Relaxed structures: NiTiO3

Films of NiTiO3 were cut with (0001) or (10-11) faces. Each has the bulk's composition, and bare surfaces. The in-plane lattice was held at the bulk's, and all atoms relaxed.

The (0001) surface of NiTiO3 (R-3), 9.2 Å film, spin-polarized, relaxed in PBE:
20
Lattice="5.0628 0 0 -2.5314 4.3845 0 0 0 21.5674" pbc="T T F"
Ni 0 2.923 6.879
O 3.445 0.078 7.321
O 0.876 1.362 7.321
O 3.273 2.945 7.321
Ti 2.531 1.461 8.1
Ni 0 0 8.538
O 1.828 0.092 9.661
O 4.069 1.537 9.661
O 1.697 2.755 9.661
Ti 0 2.923 10.444
Ti 2.531 1.461 11.123
O 0.834 1.629 11.907
O -1.537 2.847 11.907
O 0.703 4.292 11.907
Ni 0 0 13.029
Ti 0 2.923 13.467
O -0.741 1.44 14.246
O 1.655 3.023 14.246
O -0.914 4.306 14.246
Ni 2.531 1.461 14.689

The (10-11) surface of NiTiO3 (R-3), 8.4 Å film, spin-polarized, relaxed in PBE:
20
Lattice="5.0628 0 0 -2.5314 4.8324 0 0 0 20.837" pbc="T T F"
O 1.655 2.051 6.523
Ni 0.08 1.2 7.081
O 1.154 4.661 7.436
Ti 2.361 3.135 7.712
O -0.869 2.627 7.996
O 0.875 0.21 8.564
Ti 0.01 4.305 8.89
O 1.513 2.831 9.326
Ni -0.013 1.563 9.817
O 3.277 0.653 10.189
O -0.746 3.325 10.648
Ni 2.544 2.415 11.02
O 1.018 1.146 11.511
Ti -0.01 4.505 11.947
O 1.656 3.768 12.273
O 3.401 1.35 12.841
Ti 0.17 0.843 13.125
O -1.154 4.149 13.401
Ni 2.452 2.777 13.756
O 0.876 1.927 14.314
